Relaxed structures: PdS2

A uniaxial stress strained PdS2 along [001]. Positive strain is tensile. The atoms and the rest of the lattice relaxed, so that the only stress is the imposed one.

PdS2 (Pbca), -1% uniaxial strain along [001], relaxed in PBE+D3(BJ) (doubtful: the k-mesh, or the interpolation on it, may be too coarse):
{"group": "Pbca", "cell": {"a": 5.531, "b": 5.593, "c": 7.009}, "sites": [["Pd", "4a", 0, 0, 0], ["S", "8c", 0.1052, 0.1095, 0.4129]]}

PdS2 (Pbca), -2% uniaxial strain along [001], relaxed in PBE+D3(BJ) (doubtful: the k-mesh, or the interpolation on it, may be too coarse):
{"group": "Pbca", "cell": {"a": 5.542, "b": 5.6, "c": 6.938}, "sites": [["Pd", "4a", 0, 0, 0], ["S", "8c", 0.1053, 0.1094, 0.4126]]}

PdS2 (Pbca), -3% uniaxial strain along [001], relaxed in PBE+D3(BJ) (doubtful: the k-mesh, or the interpolation on it, may be too coarse):
{"group": "Pbca", "cell": {"a": 5.552, "b": 5.608, "c": 6.867}, "sites": [["Pd", "4a", 0, 0, 0], ["S", "8c", 0.1054, 0.1092, 0.412]]}

PdS2 (Pbca), -3% uniaxial strain along [001], other dimensions held, relaxed in PBE+D3(BJ) (doubtful: the k-mesh, or the interpolation on it, may be too coarse):
{"group": "Pbca", "cell": {"a": 5.521, "b": 5.586, "c": 6.867}, "sites": [["Pd", "4a", 0, 0, 0], ["S", "8c", 0.1048, 0.109, 0.4109]]}
